Relaxed structures: TaNbAl6

In TaNbAl6, one Al atom in 36 (next to 8 Al, 2 Nb and 2 Ta) was replaced by In or Hg. All runs used one cell of 48 atoms, in which the atoms and the lattice relaxed.

In substituting for Al (next to 8 Al, 2 Nb and 2 Ta) in TaNbAl6 (C2/m), 1 in 36, relaxed in PBEsol:
48
Lattice="-1.531 5.7612 -7.006 -1.531 -5.7612 -7.006 -9.3752 0 -0.0159" pbc="T T T"
Al -5.807 0 -13.131
Al -8.546 0 -12.272
Al -6.589 -1.929 -11.388
Al -11.288 0 -11.425
Al -6.589 1.929 -11.388
Ta -9.31 -1.96 -10.553
Ta -9.31 1.96 -10.553
Ta -4.636 0 -10.503
Al -7.349 0 -9.66
Al -2.715 -1.948 -9.644
Al -2.715 1.948 -9.644
Al -10.116 -3.842 -8.766
Al -5.428 -1.931 -8.759
In -10.119 0 -8.766
Al -5.428 1.931 -8.759
Al -10.116 3.842 -8.766
Al -3.485 -3.852 -7.883
Al -8.146 -1.949 -7.892
Al -3.515 0 -7.876
Al -8.146 1.949 -7.892
Al -3.485 3.852 -7.883
Nb -6.219 -3.846 -7.011
Nb -1.549 -1.959 -6.973
Nb -6.223 0 -7.023
Nb -1.549 1.959 -6.973
Nb -6.219 3.846 -7.011
Al -8.957 -3.839 -6.137
Al -4.267 -1.928 -6.13
Al -8.942 0 -6.11
Al -4.267 1.928 -6.13
Al -8.957 3.839 -6.137
Al -2.334 -3.852 -5.253
Al -6.996 -1.909 -5.278
Al -2.315 0 -5.263
Al -6.996 1.909 -5.278
Al -2.334 3.852 -5.253
Al -9.743 -1.921 -4.392
Al -5.05 0 -4.387
Al -9.743 1.921 -4.392
Ta -3.109 -1.915 -3.51
Ta -7.792 0 -3.515
Ta -3.109 1.915 -3.51
Al -5.845 -1.909 -2.646
Al -1.16 0 -2.636
Al -5.845 1.909 -2.646
Al -3.897 0 -1.752
Al -6.64 0 -0.887
Nb -0.004 0 0.001

Hg substituting for Al (next to 8 Al, 2 Nb and 2 Ta) in TaNbAl6 (C2/m), 1 in 36, relaxed in PBEsol:
48
Lattice="-1.5316 5.761 -7.0056 -1.5316 -5.761 -7.0056 -9.378 0 -0.0162" pbc="T T T"
Al -5.809 0 -13.13
Al -8.552 0 -12.266
Al -6.593 -1.93 -11.387
Al -11.279 0 -11.41
Al -6.593 1.93 -11.387
Ta -9.307 -1.975 -10.566
Ta -9.307 1.975 -10.566
Ta -4.632 0 -10.498
Al -7.367 0 -9.659
Al -2.701 -1.941 -9.633
Al -2.701 1.941 -9.633
Al -10.119 -3.836 -8.765
Al -5.429 -1.929 -8.757
Hg -10.12 0 -8.775
Al -5.429 1.929 -8.757
Al -10.119 3.836 -8.765
Al -3.484 -3.851 -7.88
Al -8.165 -1.94 -7.901
Al -3.495 0 -7.875
Al -8.165 1.94 -7.901
Al -3.484 3.851 -7.88
Nb -6.22 -3.848 -7.01
Nb -1.556 -1.973 -6.96
Nb -6.231 0 -7.027
Nb -1.556 1.973 -6.96
Nb -6.22 3.848 -7.01
Al -8.961 -3.839 -6.138
Al -4.268 -1.928 -6.131
Al -8.962 0 -6.128
Al -4.268 1.928 -6.131
Al -8.961 3.839 -6.138
Al -7.006 -1.902 -5.29
Al -2.314 0 -5.269
Al -7.006 1.902 -5.29
Al -2.329 -3.857 -5.243
Al -2.329 3.857 -5.243
Al -9.746 -1.921 -4.392
Al -5.052 0 -4.388
Al -9.746 1.921 -4.392
Ta -3.111 -1.913 -3.509
Ta -7.795 0 -3.513
Ta -3.111 1.913 -3.509
Al -5.847 -1.91 -2.647
Al -1.159 0 -2.635
Al -5.847 1.91 -2.647
Al -3.897 0 -1.751
Al -6.642 0 -0.887
Nb -0.004 0 -0.001
